Crystal record: Ba2UCoS6 (Fm-3m)

This crystal was built from Ba2UMnO6 (Fm-3m) by replacing O by S, then replacing Mn by Co.

Structure relaxed by PBEsol in our DFT code. Also run on that structure: r2SCAN+SOC (VASP).

Computing times, on virtual CPUs of a shared AMD EPYC server
Method | k-points | One run
PBEsol (our DFT code) | 5×5×5 | 24 s on 1 CPU
MGGAC (VASP) | 5×5×5 | not given
r2SCAN+SOC (VASP) | 5×5×5 | not given
N12-SX (VASP) | 3×3×3 | not given
HSE06 (our DFT code) | 5×5×5 | 2.6 min on 8 CPUs
One run is the wall time to compute the 10-atom cell from scratch, at fixed geometry with those k-points, plus any analysis of its bands, orbitals and charges, which differs between methods.

The formation energy's elemental references include the S8 molecule. In compounds of U, Np and Pu the orbital moment opposes the spin and is usually the larger, so a spin moment doesn't compare with a measured moment. Several 5f metals to which DFT gives moments, such as δ-Pu and UAl2, really have no magnetic order. Spin-orbit coupling is strong in a 5f shell, and a method leaves it out unless its name or settings say otherwise. Spin-orbit coupling splits 5f bands by about 1 eV, so the gaps, masses and densities of states of a method without it are rough. PBEsol: Without a Hubbard U, the 5f levels lie too near the Fermi level, and PBEsol's volumes for magnetic 5f compounds are typically 4 to 5% below the measured ones. r2SCAN+SOC: A partly filled 5f shell can settle in one of several states, which need not be the lowest, nor the same in every cell. Bulk Ba2UCoS6 was computed with parallel spins. At its relaxed geometry under PBEsol, the lower of two antiparallel starts ends within 15 meV per magnetic atom, so the true order is left open.

{"space_group": "Fm-3m (No. 225)", "abc_angstrom": [9.557, 9.557, 9.557], "angles": [90, 90, 90], "sites": [["S", "24e", 0, 0, 0.2636], ["Co", "4b", 0, 0, 0.5], ["Ba", "8c", 0.25, 0.25, 0.25], ["U", "4a", 0, 0, 0]]}

Band gap (eV): PBEsol gives 0.00, r2SCAN+SOC gives 0.53
Formation energy (eV/atom): PBEsol gives −1.448
Spin moment per atom (μB): PBEsol gives 0.10, r2SCAN+SOC gives 0.09
Volume per atom (Å³): PBEsol gives 21.82

It has no band gap in PBEsol, and the states at the Fermi level are mainly U f and Co d.

At 0 K, PBEsol finds it unstable, with imaginary vibration at the zone centre (down to 53i cm⁻¹).